Relaxed structures: NbPd6Cu

One point defect at a time was put into NbPd6Cu: Nb vacancy; Cu-on-Pd antisite (next to 4 Cu and 8 Pd). The perfect cell has 32 atoms. Its lattice was held, and the atoms relaxed.

NbPd6Cu (P4/mmm), relaxed in r2SCAN:
{"group": "P4/mmm", "cell": {"a": 3.906, "c": 7.733}, "sites": [["Cu", "1b", 0, 0, 0.5], ["Nb", "1a", 0, 0, 0], ["Pd", "1c", 0.5, 0.5, 0], ["Pd", "1d", 0.5, 0.5, 0.5], ["Pd", "4i", 0, 0.5, 0.249]]}

NbPd6Cu (P4/mmm), relaxed in PBEsol:
{"group": "P4/mmm", "cell": {"a": 3.876, "c": 7.684}, "sites": [["Cu", "1b", 0, 0, 0.5], ["Nb", "1a", 0, 0, 0], ["Pd", "1c", 0.5, 0.5, 0], ["Pd", "1d", 0.5, 0.5, 0.5], ["Pd", "4i", 0, 0.5, 0.2499]]}

NbPd6Cu (P4/mmm), relaxed in r2SCAN+rVV10:
{"group": "P4/mmm", "cell": {"a": 3.89, "c": 7.699}, "sites": [["Cu", "1b", 0, 0, 0.5], ["Nb", "1a", 0, 0, 0], ["Pd", "1c", 0.5, 0.5, 0], ["Pd", "1d", 0.5, 0.5, 0.5], ["Pd", "4i", 0, 0.5, 0.2497]]}

A neutral Nb vacancy in NbPd6Cu (P4/mmm), 32-atom cell, relaxed in r2SCAN:
{"group": "I4/mmm", "cell": {"a": 7.812, "c": 15.467}, "sites": [["Cu", "4d", 0, 0.5, 0.25], ["Cu", "4e", 0, 0, 0.2483], ["Nb", "2b", 0, 0, 0.5], ["Nb", "4c", 0, 0.5, 0], ["Pd", "8f", 0.25, 0.25, 0.25], ["Pd", "8h", 0.2485, 0.2485, 0], ["Pd", "16n", 0, 0.249, 0.3752], ["Pd", "16n", 0, 0.2511, 0.1248]]}

A neutral Nb vacancy in NbPd6Cu (P4/mmm), 32-atom cell, relaxed in PBEsol:
{"group": "I4/mmm", "cell": {"a": 7.752, "c": 15.368}, "sites": [["Cu", "4d", 0, 0.5, 0.25], ["Cu", "4e", 0, 0, 0.2485], ["Nb", "2b", 0, 0, 0.5], ["Nb", "4c", 0, 0.5, 0], ["Pd", "8f", 0.25, 0.25, 0.25], ["Pd", "8h", 0.2482, 0.2482, 0], ["Pd", "16n", 0, 0.2494, 0.375], ["Pd", "16n", 0, 0.2502, 0.125]]}

A neutral Nb vacancy in NbPd6Cu (P4/mmm), 32-atom cell, relaxed in r2SCAN+rVV10:
{"group": "I4/mmm", "cell": {"a": 7.78, "c": 15.399}, "sites": [["Cu", "4d", 0, 0.5, 0.25], ["Cu", "4e", 0, 0, 0.2485], ["Nb", "2b", 0, 0, 0.5], ["Nb", "4c", 0, 0.5, 0], ["Pd", "8f", 0.25, 0.25, 0.25], ["Pd", "8h", 0.2481, 0.2481, 0], ["Pd", "16n", 0, 0.2491, 0.375], ["Pd", "16n", 0, 0.2505, 0.1249]]}

A neutral Cu-on-Pd antisite (next to 4 Cu and 8 Pd) in NbPd6Cu (P4/mmm), 32-atom cell, relaxed in r2SCAN:
{"group": "I4/mmm", "cell": {"a": 7.812, "c": 15.467}, "sites": [["Cu", "2b", 0, 0, 0.5], ["Cu", "8h", 0.2498, 0.2498, 0], ["Nb", "8f", 0.25, 0.25, 0.25], ["Pd", "2a", 0, 0, 0], ["Pd", "4c", 0, 0.5, 0], ["Pd", "4d", 0, 0.5, 0.25], ["Pd", "4e", 0, 0, 0.2508], ["Pd", "16n", 0, 0.2484, 0.3766], ["Pd", "16n", 0, 0.2501, 0.1256]]}

A neutral Cu-on-Pd antisite (next to 4 Cu and 8 Pd) in NbPd6Cu (P4/mmm), 32-atom cell, relaxed in PBEsol:
{"group": "I4/mmm", "cell": {"a": 7.752, "c": 15.368}, "sites": [["Cu", "2b", 0, 0, 0.5], ["Cu", "8h", 0.2499, 0.2499, 0], ["Nb", "8f", 0.25, 0.25, 0.25], ["Pd", "2a", 0, 0, 0], ["Pd", "4c", 0, 0.5, 0], ["Pd", "4d", 0, 0.5, 0.25], ["Pd", "4e", 0, 0, 0.2507], ["Pd", "16n", 0, 0.2485, 0.3767], ["Pd", "16n", 0, 0.2501, 0.1251]]}

A neutral Cu-on-Pd antisite (next to 4 Cu and 8 Pd) in NbPd6Cu (P4/mmm), 32-atom cell, relaxed in r2SCAN+rVV10:
{"group": "I4/mmm", "cell": {"a": 7.78, "c": 15.399}, "sites": [["Cu", "2b", 0, 0, 0.5], ["Cu", "8h", 0.2499, 0.2499, 0], ["Nb", "8f", 0.25, 0.25, 0.25], ["Pd", "2a", 0, 0, 0], ["Pd", "4c", 0, 0.5, 0], ["Pd", "4d", 0, 0.5, 0.25], ["Pd", "4e", 0, 0, 0.2507], ["Pd", "16n", 0, 0.2483, 0.3769], ["Pd", "16n", 0, 0.2501, 0.1252]]}
